Relaxed structures: HgCd2S2Se

In HgCd2S2Se, one Cd atom in 8 (next to 1 S and 3 Se) was replaced by Cu, Ga or In. All runs used one cell of 24 atoms, in which the atoms and the lattice relaxed.

Cu substituting for Cd (next to 1 S and 3 Se) in HgCd2S2Se (P3m1), 1 in 8, spin-polarized, relaxed in PBEsol (Quantum ESPRESSO):
{"group": "P3m1", "cell": {"a": 8.282, "c": 10.195}, "sites": [["Cd", "1c", "2/3", "1/3", 0.6802], ["Cd", "3d", 0.005, 0.5025, 0.3269], ["Cd", "3d", 0.1652, 0.3305, 0.6681], ["Cu", "1a", 0, 0, 0.3226], ["Hg", "1b", "1/3", "2/3", 0.9934], ["Hg", "3d", 0.3236, 0.1618, 0.0042], ["S", "1a", 0, 0, 0.1034], ["S", "1b", "1/3", "2/3", 0.7439], ["S", "3d", 0.0008, 0.5004, 0.0802], ["S", "3d", 0.3308, 0.1654, 0.7548], ["Se", "1c", "2/3", "1/3", 0.4217], ["Se", "3d", 0.154, 0.3081, 0.4107]]}

Ga substituting for Cd (next to 1 S and 3 Se) in HgCd2S2Se (P3m1), 1 in 8, relaxed in PBEsol (Quantum ESPRESSO):
{"group": "P3m1", "cell": {"a": 8.373, "c": 10.243}, "sites": [["Cd", "1c", "2/3", "1/3", 0.6834], ["Cd", "3d", 0.1637, 0.3274, 0.6748], ["Cd", "3d", 0.5021, 0.0042, 0.3215], ["Ga", "1a", 0, 0, 0.3252], ["Hg", "1b", "1/3", "2/3", 0.9866], ["Hg", "3d", 0.3347, 0.1674, 0.0065], ["S", "1a", 0, 0, 0.0999], ["S", "1b", "1/3", "2/3", 0.737], ["S", "3d", 0.0049, 0.5025, 0.0779], ["S", "3d", 0.3314, 0.1657, 0.7552], ["Se", "1c", "2/3", "1/3", 0.424], ["Se", "3d", 0.1581, 0.3162, 0.4121]]}

In substituting for Cd (next to 1 S and 3 Se) in HgCd2S2Se (P3m1), 1 in 8, relaxed in PBEsol (Quantum ESPRESSO):
{"group": "P3m1", "cell": {"a": 8.419, "c": 10.312}, "sites": [["Cd", "1c", "2/3", "1/3", 0.6793], ["Cd", "3d", 0.1656, 0.3313, 0.6794], ["Cd", "3d", 0.5026, 0.0052, 0.3202], ["Hg", "1b", "1/3", "2/3", 0.9954], ["Hg", "3d", 0.3373, 0.1687, 0.0016], ["In", "1a", 0, 0, 0.3251], ["S", "1a", 0, 0, 0.0831], ["S", "1b", "1/3", "2/3", 0.7464], ["S", "3d", 0.0021, 0.5011, 0.078], ["S", "3d", 0.333, 0.1665, 0.7521], ["Se", "1c", "2/3", "1/3", 0.4214], ["Se", "3d", 0.1668, 0.3336, 0.4184]]}
